Relaxed structures: Sr2FeO3F

The amount of N in Sr2FeO3F was varied, by putting it in place of one O atom (next to 1 Fe) in cells of 28 and 14 atoms. In each cell the atoms and the lattice relaxed.

Sr2FeO3F (P4/nmm), spin-polarized, relaxed in PBE (VASP):
{"group": "P4/nmm", "origin": 2, "cell": {"a": 3.873, "c": 13.363}, "sites": [["F", "2c", 0.25, 0.25, 0.5632], ["Fe", "2c", 0.25, 0.25, 0.7727], ["O", "2c", 0.25, 0.25, 0.9179], ["O", "4f", 0.25, 0.75, 0.2519], ["Sr", "2c", 0.25, 0.25, 0.1045], ["Sr", "2c", 0.25, 0.25, 0.3759]]}

N substituting for O (next to 1 Fe) in Sr2FeO3F (P4/nmm), 8.33% N, spin-polarized, relaxed in PBE (VASP):
28
Lattice="-3.8706 3.8706 0 -3.8706 -3.8706 0 3.8706 0 13.3278" pbc="T T T"
O -1.935 0 1.091
N -5.806 0 1.245
Sr -3.871 -1.935 1.415
Sr -3.871 1.935 1.415
Fe -5.806 0 2.982
Fe -1.935 0 3.008
O -1.935 -1.958 3.347
O -3.893 0 3.347
O 0.022 0 3.347
O -1.935 1.958 3.347
Sr -3.871 -1.935 4.999
Sr -3.871 1.935 4.999
F -5.806 0 5.8
F -1.935 0 5.801
F 0 -1.935 7.503
F 0 1.935 7.503
Sr -1.935 0 8.311
Sr 1.935 0 8.312
O -1.935 -1.933 9.97
O -3.868 0 9.97
O -0.002 0 9.97
O -1.935 1.933 9.97
Fe 0 -1.935 10.294
Fe 0 1.935 10.294
Sr -1.935 0 11.934
Sr 1.935 0 11.941
O 0 -1.935 12.237
O 0 1.935 12.237

N substituting for O (next to 1 Fe) in Sr2FeO3F (P4/nmm), 16.7% N, spin-polarized, relaxed in PBE (VASP) (doubtful):
14
Lattice="3.8783 0 0 0 3.8783 0 0 0 13.2866" pbc="T T T"
N 1.939 0 1.223
Sr 0 1.939 1.427
Fe 1.939 0 2.961
O 0 0 3.33
O 1.939 1.939 3.33
Sr 0 1.939 4.978
F 1.939 0 5.766
F 0 1.939 7.475
Sr 1.939 0 8.282
O 0 0 9.936
O 1.939 1.939 9.936
Fe 0 1.939 10.263
Sr 1.939 0 11.901
O 0 1.939 12.195
